Relaxed structures: SnGe5Si2

The amount of In in SnGe5Si2 was varied, by putting it in place of one Sn atom in cells of 64 and 40 atoms. In each cell the atoms and the lattice relaxed.

SnGe5Si2 (I-4), relaxed in r2SCAN+D3(BJ):
{"group": "I-4", "cell": {"a": 5.697, "c": 11.361}, "sites": [["Ge", "2d", 0, 0.5, 0.75], ["Ge", "8g", 0.2294, 0.762, 0.1294], ["Si", "2a", 0, 0, 0], ["Si", "2c", 0, 0.5, 0.25], ["Sn", "2b", 0, 0, 0.5]]}

SnGe5Si2 (I-4), relaxed in HSE06:
{"group": "I-4", "cell": {"a": 5.727, "c": 11.415}, "sites": [["Ge", "2d", 0, 0.5, 0.75], ["Ge", "8g", 0.2297, 0.7616, 0.1292], ["Si", "2a", 0, 0, 0], ["Si", "2c", 0, 0.5, 0.25], ["Sn", "2b", 0, 0, 0.5]]}

In substituting for Sn in SnGe5Si2 (I-4), 12.5% In, relaxed in r2SCAN:
{"group": "I-4", "cell": {"a": 11.435, "c": 22.83}, "sites": [["Ge", "8g", 0.0002, 0.7498, 0.8752], ["Ge", "8g", 0.0016, 0.2496, 0.3753], ["Ge", "8g", 0.1144, 0.619, 0.1854], ["Ge", "8g", 0.1147, 0.1189, 0.6849], ["Ge", "8g", 0.1148, 0.6186, 0.6855], ["Ge", "8g", 0.1149, 0.1191, 0.1853], ["Ge", "8g", 0.1296, 0.8657, 0.5642], ["Ge", "8g", 0.1307, 0.3641, 0.5645], ["Ge", "8g", 0.1308, 0.8649, 0.0646], ["Ge", "8g", 0.1316, 0.365, 0.0646], ["In", "2b", 0, 0, 0.5], ["Si", "2c", 0, 0.5, 0.25], ["Si", "2d", 0, 0.5, 0.75], ["Si", "4e", 0, 0, 0.2501], ["Si", "8g", 0.0002, 0.2501, 0.1249], ["Si", "8g", 0.0015, 0.7501, 0.6249], ["Si", "8g", 0.2495, 0.7504, 0.5005], ["Sn", "2a", 0, 0, 0], ["Sn", "4f", 0, 0.5, 0], ["Sn", "8g", 0.2496, 0.7503, 0.2499]]}

In substituting for Sn in SnGe5Si2 (I-4), 12.5% In, relaxed in PBEsol:
{"group": "I-4", "cell": {"a": 11.42, "c": 22.8}, "sites": [["Ge", "8g", 0.0002, 0.7498, 0.8752], ["Ge", "8g", 0.0017, 0.2496, 0.3753], ["Ge", "8g", 0.1143, 0.6189, 0.1854], ["Ge", "8g", 0.1146, 0.1189, 0.6848], ["Ge", "8g", 0.1147, 0.6186, 0.6855], ["Ge", "8g", 0.1148, 0.119, 0.1853], ["Ge", "8g", 0.1294, 0.8658, 0.5641], ["Ge", "8g", 0.1308, 0.3639, 0.5646], ["Ge", "8g", 0.1308, 0.8647, 0.0646], ["Ge", "8g", 0.1317, 0.3649, 0.0646], ["In", "2b", 0, 0, 0.5], ["Si", "2c", 0, 0.5, 0.25], ["Si", "2d", 0, 0.5, 0.75], ["Si", "4e", 0, 0, 0.2501], ["Si", "8g", 0.0003, 0.2501, 0.1249], ["Si", "8g", 0.0016, 0.7501, 0.6248], ["Si", "8g", 0.2495, 0.7504, 0.5005], ["Sn", "2a", 0, 0, 0], ["Sn", "4f", 0, 0.5, 0], ["Sn", "8g", 0.2496, 0.7503, 0.2499]]}

In substituting for Sn in SnGe5Si2 (I-4), 12.5% In, relaxed in r2SCAN+D3(BJ):
{"group": "I-4", "cell": {"a": 11.387, "c": 22.734}, "sites": [["Ge", "8g", 0.0002, 0.7498, 0.8752], ["Ge", "8g", 0.0016, 0.2496, 0.3753], ["Ge", "8g", 0.1144, 0.6189, 0.1854], ["Ge", "8g", 0.1147, 0.1189, 0.6848], ["Ge", "8g", 0.1148, 0.6186, 0.6855], ["Ge", "8g", 0.1149, 0.119, 0.1853], ["Ge", "8g", 0.1296, 0.8657, 0.5642], ["Ge", "8g", 0.1308, 0.3641, 0.5646], ["Ge", "8g", 0.1308, 0.8648, 0.0646], ["Ge", "8g", 0.1317, 0.365, 0.0646], ["In", "2b", 0, 0, 0.5], ["Si", "2c", 0, 0.5, 0.25], ["Si", "2d", 0, 0.5, 0.75], ["Si", "4e", 0, 0, 0.2501], ["Si", "8g", 0.0002, 0.2502, 0.1249], ["Si", "8g", 0.0015, 0.7501, 0.6249], ["Si", "8g", 0.2495, 0.7504, 0.5005], ["Sn", "2a", 0, 0, 0], ["Sn", "4f", 0, 0.5, 0], ["Sn", "8g", 0.2496, 0.7503, 0.25]]}

In substituting for Sn in SnGe5Si2 (I-4), 20% In, relaxed in r2SCAN:
{"group": "I-4", "cell": {"a": 12.798, "c": 11.4}, "sites": [["Ge", "2c", 0, 0.5, 0.25], ["Ge", "8g", 0.0415, 0.6563, 0.3704], ["Ge", "8g", 0.044, 0.1412, 0.1297], ["Ge", "8g", 0.0555, 0.1574, 0.6286], ["Ge", "8g", 0.0584, 0.6443, 0.8712], ["Ge", "8g", 0.0989, 0.7999, 0.7497], ["Ge", "8g", 0.2397, 0.2554, 0.3712], ["In", "2b", 0, 0, 0.5], ["Si", "2a", 0, 0, 0], ["Si", "2d", 0, 0.5, 0.75], ["Si", "8g", 0.099, 0.2996, 0.5013], ["Si", "8g", 0.1013, 0.8006, 0.2498], ["Sn", "8g", 0.1007, 0.2996, 0]]}

In substituting for Sn in SnGe5Si2 (I-4), 20% In, relaxed in PBEsol:
{"group": "I-4", "cell": {"a": 12.781, "c": 11.385}, "sites": [["Ge", "2c", 0, 0.5, 0.25], ["Ge", "8g", 0.0414, 0.6564, 0.3703], ["Ge", "8g", 0.0439, 0.1411, 0.1298], ["Ge", "8g", 0.0555, 0.1572, 0.6285], ["Ge", "8g", 0.0585, 0.6442, 0.8712], ["Ge", "8g", 0.0989, 0.7999, 0.7498], ["Ge", "8g", 0.2395, 0.2555, 0.3711], ["In", "2b", 0, 0, 0.5], ["Si", "2a", 0, 0, 0], ["Si", "2d", 0, 0.5, 0.75], ["Si", "8g", 0.0989, 0.2996, 0.5014], ["Si", "8g", 0.1014, 0.8007, 0.2497], ["Sn", "8g", 0.1008, 0.2996, 0]]}

In substituting for Sn in SnGe5Si2 (I-4), 20% In, relaxed in r2SCAN+D3(BJ):
{"group": "I-4", "cell": {"a": 12.743, "c": 11.351}, "sites": [["Ge", "2c", 0, 0.5, 0.25], ["Ge", "8g", 0.0414, 0.6563, 0.3704], ["Ge", "8g", 0.044, 0.1411, 0.1297], ["Ge", "8g", 0.0555, 0.1574, 0.6287], ["Ge", "8g", 0.0585, 0.6444, 0.8712], ["Ge", "8g", 0.0989, 0.7999, 0.7497], ["Ge", "8g", 0.2396, 0.2554, 0.3711], ["In", "2b", 0, 0, 0.5], ["Si", "2a", 0, 0, 0], ["Si", "2d", 0, 0.5, 0.75], ["Si", "8g", 0.099, 0.2996, 0.5013], ["Si", "8g", 0.1013, 0.8006, 0.2498], ["Sn", "8g", 0.1007, 0.2996, 0]]}

In substituting for Sn in SnGe5Si2 (I-4), 20% In, relaxed in HSE06:
{"group": "I-4", "cell": {"a": 12.793, "c": 11.447}, "sites": [["Ge", "2c", 0, 0.5, 0.25], ["Ge", "8g", 0.0416, 0.6563, 0.3704], ["Ge", "8g", 0.0441, 0.1413, 0.1296], ["Ge", "8g", 0.0555, 0.1573, 0.6289], ["Ge", "8g", 0.0584, 0.6442, 0.8713], ["Ge", "8g", 0.0989, 0.7998, 0.7499], ["Ge", "8g", 0.2398, 0.2553, 0.3712], ["In", "2b", 0, 0, 0.5], ["Si", "2a", 0, 0, 0], ["Si", "2d", 0, 0.5, 0.75], ["Si", "8g", 0.0989, 0.2995, 0.5013], ["Si", "8g", 0.1014, 0.8006, 0.2496], ["Sn", "8g", 0.1007, 0.2997, 0]]}
